Relaxed structures: ReSTe

One point defect at a time was put into ReSTe: S vacancy; Te vacancy; F interstitial. The perfect cell has 24 atoms. Its lattice was held, and the atoms relaxed.

A neutral F interstitial in ReSTe (I-4m2), 24-atom cell, relaxed in PBE (VASP):
25
Lattice="0 -5.0907 -5.0907 0 -5.0907 5.0907 -10.1813 0 0" pbc="T T T"
Re -9.187 -4.113 -4.113
Te -6.399 -3.783 -3.783
F -3.815 -3.813 -3.813
S -1.289 -3.781 -3.781
S -6.397 -6.403 -1.312
Te -1.301 -6.395 -1.304
Te -8.886 -3.795 -1.317
S -3.778 -3.767 -1.283
Te -6.392 -1.307 -1.307
S -1.319 -1.312 -1.312
Re -4.103 -6.076 -0.986
Re -6.083 -4.101 -0.994
Re -9.194 -1.001 -1.001
Re -6.083 -6.085 0.99
Re -4.124 -4.099 0.992
Re -0.988 -0.996 0.987
Te -8.886 -6.408 1.295
S -3.778 -6.373 1.324
S -6.415 -3.778 1.313
Te -1.321 -3.786 1.305
S -8.862 -1.318 1.303
Te -3.789 -1.321 1.308
S -8.862 -3.788 3.773
Te -3.789 -3.782 3.77
Re -0.988 -4.104 4.095
